Relaxed structures: Ga2AlP2As

In Ga2AlP2As, a fraction x of the Ga atoms was replaced by In. Every composition used one cell of 12 atoms with 4 of these sites, and the atoms and the lattice relaxed.

Ga2AlP2As (Cm), relaxed in LDA (CP2K):
{"group": "Cm", "cell": {"a": 20.135, "b": 3.879, "c": 6.712, "beta": 109.47}, "sites": [["Al", "2a", 0.1678, 0.5, 0.9941], ["Al", "2a", 0.3338, 0, 0.002], ["As", "2a", 0.1255, 0, 0.1265], ["As", "2a", 0.4575, 0.5, 0.6233], ["Ga", "2a", 0.0021, 0.5, 0.496], ["Ga", "2a", 0.1684, 0, 0.5086], ["Ga", "2a", 0.3296, 0.5, 0.4946], ["Ga", "2a", 0.4981, 0.5, 0.0052], ["P", "2a", 0.1259, 0.5, 0.6242], ["P", "2a", 0.2917, 0.5, 0.1217], ["P", "2a", 0.2919, 0, 0.6276], ["P", "2a", 0.4577, 0, 0.1261]]}

InGa3Al2P4As2 (Cm), relaxed in PBEsol (our DFT code):
{"group": "Cm", "cell": {"a": 20.522, "b": 3.958, "c": 6.853, "beta": 109.49}, "sites": [["Al", "2a", 0.1692, 0.5, 0.9925], ["Al", "2a", 0.332, 0, 0.0023], ["As", "2a", 0.1324, 0, 0.1344], ["As", "2a", 0.4552, 0.5, 0.607], ["Ga", "2a", 0.0019, 0.5, 0.4966], ["Ga", "2a", 0.1697, 0, 0.5129], ["Ga", "2a", 0.3282, 0.5, 0.4907], ["In", "2a", 0.4988, 0.5, 0.0045], ["P", "2a", 0.1256, 0.5, 0.6233], ["P", "2a", 0.2911, 0.5, 0.1197], ["P", "2a", 0.2927, 0, 0.6292], ["P", "2a", 0.4533, 0, 0.1369]]}

InGaAlP2As (Cm), relaxed in r2SCAN (our DFT code):
{"group": "Cm", "cell": {"a": 20.809, "b": 4.017, "c": 6.956, "beta": 109.23}, "sites": [["Al", "2a", 0.1666, 0.5, 0.3381], ["Al", "2a", 0.3307, 0, 0.6545], ["As", "2a", 0.0451, 0, 0.6967], ["As", "2a", 0.37, 0.5, 0.8566], ["Ga", "2a", 0.0003, 0.5, 0.4983], ["Ga", "2a", 0.1694, 0, 0.8291], ["In", "2a", 0.0026, 0, 0.0078], ["In", "2a", 0.3302, 0.5, 0.1728], ["P", "2a", 0.0461, 0.5, 0.2316], ["P", "2a", 0.2005, 0.5, 0.036], ["P", "2a", 0.2091, 0, 0.5361], ["P", "2a", 0.3794, 0, 0.3925]]}

InGaAlP2As (Cm), relaxed in PBEsol (our DFT code):
{"group": "Cm", "cell": {"a": 20.756, "b": 4.008, "c": 6.933, "beta": 109.27}, "sites": [["Al", "2a", 0.1667, 0.5, 0.3381], ["Al", "2a", 0.3307, 0, 0.6545], ["As", "2a", 0.0451, 0, 0.6966], ["As", "2a", 0.3702, 0.5, 0.8577], ["Ga", "2a", 0.0001, 0.5, 0.498], ["Ga", "2a", 0.1697, 0, 0.829], ["In", "2a", 0.0028, 0, 0.0081], ["In", "2a", 0.33, 0.5, 0.1733], ["P", "2a", 0.046, 0.5, 0.2314], ["P", "2a", 0.2004, 0.5, 0.0354], ["P", "2a", 0.209, 0, 0.536], ["P", "2a", 0.3793, 0, 0.3919]]}

InGaAlP2As (Cm), relaxed in LDA (CP2K):
{"group": "Cm", "cell": {"a": 20.614, "b": 3.981, "c": 6.887, "beta": 109.26}, "sites": [["Al", "2a", 0.1692, 0.5, 0.345], ["Al", "2a", 0.3333, 0, 0.662], ["As", "2a", 0.1298, 0, 0.1427], ["As", "2a", 0.4549, 0.5, 0.3034], ["Ga", "2a", 0, 0.5, 0.5021], ["Ga", "2a", 0.3303, 0.5, 0.1712], ["In", "2a", 0.1701, 0, 0.827], ["In", "2a", 0.4972, 0.5, 0.9918], ["P", "2a", 0.1209, 0.5, 0.6078], ["P", "2a", 0.2908, 0.5, 0.4642], ["P", "2a", 0.2997, 0, 0.9645], ["P", "2a", 0.4538, 0, 0.7682]]}

In3GaAl2P4As2 (Cm), relaxed in r2SCAN (our DFT code):
{"group": "Cm", "cell": {"a": 21.025, "b": 4.068, "c": 7.054, "beta": 109.21}, "sites": [["Al", "2a", 0.1681, 0.5, 0.347], ["Al", "2a", 0.3332, 0, 0.6611], ["As", "2a", 0.131, 0, 0.1436], ["As", "2a", 0.4611, 0.5, 0.3092], ["Ga", "2a", 0.0013, 0.5, 0.506], ["In", "2a", 0.1679, 0, 0.8235], ["In", "2a", 0.3299, 0.5, 0.1709], ["In", "2a", 0.4986, 0.5, 0.9907], ["P", "2a", 0.1205, 0.5, 0.609], ["P", "2a", 0.2888, 0.5, 0.4767], ["P", "2a", 0.2956, 0, 0.9439], ["P", "2a", 0.4539, 0, 0.7685]]}

In3GaAl2P4As2 (Cm), relaxed in PBEsol (our DFT code):
{"group": "Cm", "cell": {"a": 20.966, "b": 4.059, "c": 7.026, "beta": 109.25}, "sites": [["Al", "2a", 0.168, 0.5, 0.3466], ["Al", "2a", 0.3334, 0, 0.6611], ["As", "2a", 0.1309, 0, 0.1423], ["As", "2a", 0.461, 0.5, 0.309], ["Ga", "2a", 0.0014, 0.5, 0.5061], ["In", "2a", 0.1682, 0, 0.8227], ["In", "2a", 0.3297, 0.5, 0.1714], ["In", "2a", 0.4985, 0.5, 0.9905], ["P", "2a", 0.1205, 0.5, 0.6094], ["P", "2a", 0.2888, 0.5, 0.4772], ["P", "2a", 0.2957, 0, 0.9447], ["P", "2a", 0.4541, 0, 0.7689]]}

In2AlP2As (Cm), relaxed in r2SCAN (our DFT code):
{"group": "Cm", "cell": {"a": 21.386, "b": 4.122, "c": 7.137, "beta": 109.44}, "sites": [["Al", "2a", 0.17, 0.5, 0.3457], ["Al", "2a", 0.3318, 0, 0.6629], ["As", "2a", 0.1306, 0, 0.1429], ["As", "2a", 0.4565, 0.5, 0.2905], ["In", "2a", 0.002, 0.5, 0.5076], ["In", "2a", 0.1695, 0, 0.8279], ["In", "2a", 0.3281, 0.5, 0.1666], ["In", "2a", 0.4986, 0.5, 0.9907], ["P", "2a", 0.1276, 0.5, 0.6144], ["P", "2a", 0.2896, 0.5, 0.4751], ["P", "2a", 0.2948, 0, 0.9444], ["P", "2a", 0.4509, 0, 0.7812]]}

In2AlP2As (Cm), relaxed in PBEsol (our DFT code):
{"group": "Cm", "cell": {"a": 21.309, "b": 4.111, "c": 7.108, "beta": 109.45}, "sites": [["Al", "2a", 0.1699, 0.5, 0.3453], ["Al", "2a", 0.3318, 0, 0.6627], ["As", "2a", 0.1304, 0, 0.142], ["As", "2a", 0.4564, 0.5, 0.2905], ["In", "2a", 0.0021, 0.5, 0.5079], ["In", "2a", 0.1697, 0, 0.8275], ["In", "2a", 0.3278, 0.5, 0.167], ["In", "2a", 0.4986, 0.5, 0.9903], ["P", "2a", 0.1276, 0.5, 0.6149], ["P", "2a", 0.2896, 0.5, 0.4754], ["P", "2a", 0.2949, 0, 0.9452], ["P", "2a", 0.4511, 0, 0.7814]]}

In2AlP2As (Cm), relaxed in LDA (CP2K):
{"group": "Cm", "cell": {"a": 21.168, "b": 4.083, "c": 7.061, "beta": 109.44}, "sites": [["Al", "2a", 0.1698, 0.5, 0.3449], ["Al", "2a", 0.3318, 0, 0.6624], ["As", "2a", 0.1304, 0, 0.1423], ["As", "2a", 0.4565, 0.5, 0.2907], ["In", "2a", 0.0023, 0.5, 0.5082], ["In", "2a", 0.1697, 0, 0.8279], ["In", "2a", 0.3278, 0.5, 0.1671], ["In", "2a", 0.4986, 0.5, 0.9903], ["P", "2a", 0.1278, 0.5, 0.6148], ["P", "2a", 0.2894, 0.5, 0.4754], ["P", "2a", 0.295, 0, 0.9448], ["P", "2a", 0.451, 0, 0.7812]]}
